Relaxed structures: WN2

Biaxial strain was applied to WN2 in the (10-10) plane. Positive strain is tensile. The atoms and the rest of the lattice relaxed, so that the only stress is the imposed one.

WN2 (P-6m2), relaxed in WC (Quantum ESPRESSO):
{"group": "P-6m2", "cell": {"a": 2.905, "c": 3.899}, "sites": [["N", "2h", "1/3", "2/3", 0.318], ["W", "1a", 0, 0, 0]]}

WN2 (P-6m2), relaxed in r2SCAN+SOC (our DFT code):
{"group": "P-6m2", "cell": {"a": 2.909, "c": 3.893}, "sites": [["N", "2h", "1/3", "2/3", 0.3181], ["W", "1a", 0, 0, 0]]}

WN2 (P-6m2), -2.4% biaxial strain in the (10-10) plane, relaxed in r2SCAN (our DFT code):
{"group": "Amm2", "cell": {"a": 3.8, "b": 2.84, "c": 5.124}, "sites": [["N", "4c", 0.3173, 0, 0.3328], ["W", "2a", 0, 0, 0.0011]]}

WN2 (P-6m2), -2.4% biaxial strain in the (10-10) plane, relaxed in PBEsol (our DFT code):
{"group": "Amm2", "cell": {"a": 3.796, "b": 2.826, "c": 5.102}, "sites": [["N", "4c", 0.3178, 0, 0.3327], ["W", "2a", 0, 0, 0.0013]]}

WN2 (P-6m2), -2.4% biaxial strain in the (10-10) plane, relaxed in WC (Quantum ESPRESSO):
{"group": "Amm2", "cell": {"a": 3.805, "b": 2.835, "c": 5.117}, "sites": [["N", "4c", 0.3171, 0, 0.3327], ["W", "2a", 0, 0, 0.0013]]}

WN2 (P-6m2), -2.4% biaxial strain in the (10-10) plane, relaxed in r2SCAN+SOC (our DFT code):
{"group": "Amm2", "cell": {"a": 3.802, "b": 2.839, "c": 5.121}, "sites": [["N", "4c", 0.3173, 0, 0.3328], ["W", "2a", 0, 0, 0.0011]]}

WN2 (P-6m2), -1.2% biaxial strain in the (10-10) plane, relaxed in r2SCAN (our DFT code):
{"group": "Amm2", "cell": {"a": 3.846, "b": 2.875, "c": 5.081}, "sites": [["N", "4c", 0.3177, 0, 0.3331], ["W", "2a", 0, 0, 0.0005]]}

WN2 (P-6m2), -1.2% biaxial strain in the (10-10) plane, relaxed in PBEsol (our DFT code):
{"group": "Amm2", "cell": {"a": 3.843, "b": 2.861, "c": 5.057}, "sites": [["N", "4c", 0.3183, 0, 0.3331], ["W", "2a", 0, 0, 0.0006]]}

WN2 (P-6m2), -1.2% biaxial strain in the (10-10) plane, relaxed in WC (Quantum ESPRESSO):
{"group": "Amm2", "cell": {"a": 3.852, "b": 2.87, "c": 5.073}, "sites": [["N", "4c", 0.3176, 0, 0.333], ["W", "2a", 0, 0, 0.0006]]}

WN2 (P-6m2), -1.2% biaxial strain in the (10-10) plane, relaxed in r2SCAN+SOC (our DFT code):
{"group": "Amm2", "cell": {"a": 3.848, "b": 2.874, "c": 5.077}, "sites": [["N", "4c", 0.3178, 0, 0.3331], ["W", "2a", 0, 0, 0.0005]]}

WN2 (P-6m2), +1.2% biaxial strain in the (10-10) plane, relaxed in r2SCAN (our DFT code):
{"group": "Amm2", "cell": {"a": 3.94, "b": 2.945, "c": 5.003}, "sites": [["N", "4c", 0.3183, 0, 0.6665], ["W", "2a", 0, 0, 0.0003]]}

WN2 (P-6m2), +1.2% biaxial strain in the (10-10) plane, relaxed in PBEsol (our DFT code):
{"group": "Amm2", "cell": {"a": 3.936, "b": 2.931, "c": 4.978}, "sites": [["N", "4c", 0.3191, 0, 0.6664], ["W", "2a", 0, 0, 0.0004]]}

WN2 (P-6m2), +1.2% biaxial strain in the (10-10) plane, relaxed in WC (Quantum ESPRESSO):
{"group": "Amm2", "cell": {"a": 3.945, "b": 2.94, "c": 4.993}, "sites": [["N", "4c", 0.3183, 0, 0.6664], ["W", "2a", 0, 0, 0.0004]]}

WN2 (P-6m2), +1.2% biaxial strain in the (10-10) plane, relaxed in r2SCAN+SOC (our DFT code):
{"group": "Amm2", "cell": {"a": 3.942, "b": 2.944, "c": 5.0}, "sites": [["N", "4c", 0.3184, 0, 0.6665], ["W", "2a", 0, 0, 0.0003]]}

WN2 (P-6m2), +2.4% biaxial strain in the (10-10) plane, relaxed in r2SCAN (our DFT code):
{"group": "Amm2", "cell": {"a": 3.986, "b": 2.98, "c": 4.968}, "sites": [["N", "4c", 0.3184, 0, 0.6664], ["W", "2a", 0, 0, 0.0006]]}

WN2 (P-6m2), +2.4% biaxial strain in the (10-10) plane, relaxed in PBEsol (our DFT code):
{"group": "Amm2", "cell": {"a": 3.983, "b": 2.965, "c": 4.942}, "sites": [["N", "4c", 0.3194, 0, 0.6663], ["W", "2a", 0, 0, 0.0008]]}

WN2 (P-6m2), +2.4% biaxial strain in the (10-10) plane, relaxed in WC (Quantum ESPRESSO):
{"group": "Amm2", "cell": {"a": 3.992, "b": 2.975, "c": 4.957}, "sites": [["N", "4c", 0.3185, 0, 0.6663], ["W", "2a", 0, 0, 0.0008]]}

WN2 (P-6m2), +2.4% biaxial strain in the (10-10) plane, relaxed in r2SCAN+SOC (our DFT code):
{"group": "Amm2", "cell": {"a": 3.989, "b": 2.979, "c": 4.965}, "sites": [["N", "4c", 0.3185, 0, 0.6664], ["W", "2a", 0, 0, 0.0006]]}

WN2 (P-6m2), +2.4% biaxial strain in the (10-10) plane, other dimensions held, relaxed in r2SCAN (our DFT code):
{"group": "Amm2", "cell": {"a": 3.986, "b": 2.98, "c": 5.04}, "sites": [["N", "4c", 0.3176, 0, 0.6665], ["W", "2a", 0, 0, 0.0003]]}

WN2 (P-6m2), +2.4% biaxial strain in the (10-10) plane, other dimensions held, relaxed in PBEsol (our DFT code):
{"group": "Amm2", "cell": {"a": 3.983, "b": 2.965, "c": 5.016}, "sites": [["N", "4c", 0.3186, 0, 0.6665], ["W", "2a", 0, 0, 0.0004]]}

WN2 (P-6m2), +2.4% biaxial strain in the (10-10) plane, other dimensions held, relaxed in WC (Quantum ESPRESSO):
{"group": "Amm2", "cell": {"a": 3.992, "b": 2.975, "c": 5.031}, "sites": [["N", "4c", 0.3176, 0, 0.6665], ["W", "2a", 0, 0, 0.0004]]}

WN2 (P-6m2), +2.4% biaxial strain in the (10-10) plane, other dimensions held, relaxed in r2SCAN+SOC (our DFT code):
{"group": "Amm2", "cell": {"a": 3.989, "b": 2.979, "c": 5.039}, "sites": [["N", "4c", 0.3177, 0, 0.6665], ["W", "2a", 0, 0, 0.0003]]}
